Relaxed structures: InGaN2

A uniaxial stress strained InGaN2 along [11-20]. Positive strain is tensile. Indices refer to the conventional cell of the ordered crystal (P3m1). The atoms and the rest of the lattice relaxed, so that the only stress is the imposed one.

InGaN2 (P3m1), +1% uniaxial strain along [11-20], relaxed in PBE (VASP):
{"group": "Cm", "cell": {"a": 5.866, "b": 3.433, "c": 16.655, "beta": 90.0}, "sites": [["Ga", "2a", 0.1667, 0.5, 0.9949], ["Ga", "2a", 0.1668, 0.5, 0.6615], ["Ga", "2a", 0.5, 0.5, 0.5079], ["In", "2a", 0.0006, 0, 0.1625], ["In", "2a", 0.0008, 0, 0.8292], ["In", "2a", 0.1659, 0.5, 0.3423], ["N", "2a", 0.0009, 0, 0.0304], ["N", "2a", 0.0011, 0, 0.6972], ["N", "2a", 0.0015, 0, 0.3909], ["N", "2a", 0.165, 0.5, 0.212], ["N", "2a", 0.1651, 0.5, 0.8779], ["N", "2a", 0.1657, 0.5, 0.5433]]}

InGaN2 (P3m1), +2% uniaxial strain along [11-20], relaxed in PBE (VASP):
{"group": "Cm", "cell": {"a": 5.845, "b": 3.467, "c": 16.623, "beta": 90.0}, "sites": [["Ga", "2a", 0.1667, 0.5, 0.995], ["Ga", "2a", 0.1671, 0.5, 0.6616], ["Ga", "2a", 0.5, 0.5, 0.5079], ["In", "2a", 0.0011, 0, 0.1628], ["In", "2a", 0.0015, 0, 0.8295], ["In", "2a", 0.1651, 0.5, 0.3425], ["N", "2a", 0.0018, 0, 0.0303], ["N", "2a", 0.0021, 0, 0.6971], ["N", "2a", 0.003, 0, 0.3907], ["N", "2a", 0.1633, 0.5, 0.2118], ["N", "2a", 0.1636, 0.5, 0.8777], ["N", "2a", 0.1647, 0.5, 0.5432]]}

InGaN2 (P3m1), +3% uniaxial strain along [11-20], relaxed in PBE (VASP):
{"group": "Cm", "cell": {"a": 5.825, "b": 3.501, "c": 16.591, "beta": 90.01}, "sites": [["Ga", "2a", 0.1668, 0.5, 0.995], ["Ga", "2a", 0.1675, 0.5, 0.6617], ["Ga", "2a", 0.4999, 0.5, 0.508], ["In", "2a", 0.0016, 0, 0.163], ["In", "2a", 0.0023, 0, 0.8297], ["In", "2a", 0.1642, 0.5, 0.3427], ["N", "2a", 0.0027, 0, 0.0302], ["N", "2a", 0.0033, 0, 0.697], ["N", "2a", 0.0045, 0, 0.3905], ["N", "2a", 0.1615, 0.5, 0.2117], ["N", "2a", 0.162, 0.5, 0.8775], ["N", "2a", 0.1638, 0.5, 0.5431]]}

InGaN2 (P3m1), +3% uniaxial strain along [11-20], other dimensions held, relaxed in PBE (VASP):
{"group": "Cm", "cell": {"a": 5.887, "b": 3.501, "c": 16.688, "beta": 90.0}, "sites": [["Ga", "2a", 0.1668, 0.5, 0.0051], ["Ga", "2a", 0.1676, 0.5, 0.3384], ["Ga", "2a", 0.4999, 0.5, 0.4922], ["In", "2a", 0.001, 0, 0.8369], ["In", "2a", 0.0016, 0, 0.1702], ["In", "2a", 0.1649, 0.5, 0.6573], ["N", "2a", 0.0017, 0, 0.9696], ["N", "2a", 0.0024, 0, 0.3029], ["N", "2a", 0.0032, 0, 0.6096], ["N", "2a", 0.1628, 0.5, 0.7883], ["N", "2a", 0.1633, 0.5, 0.1225], ["N", "2a", 0.1649, 0.5, 0.4569]]}
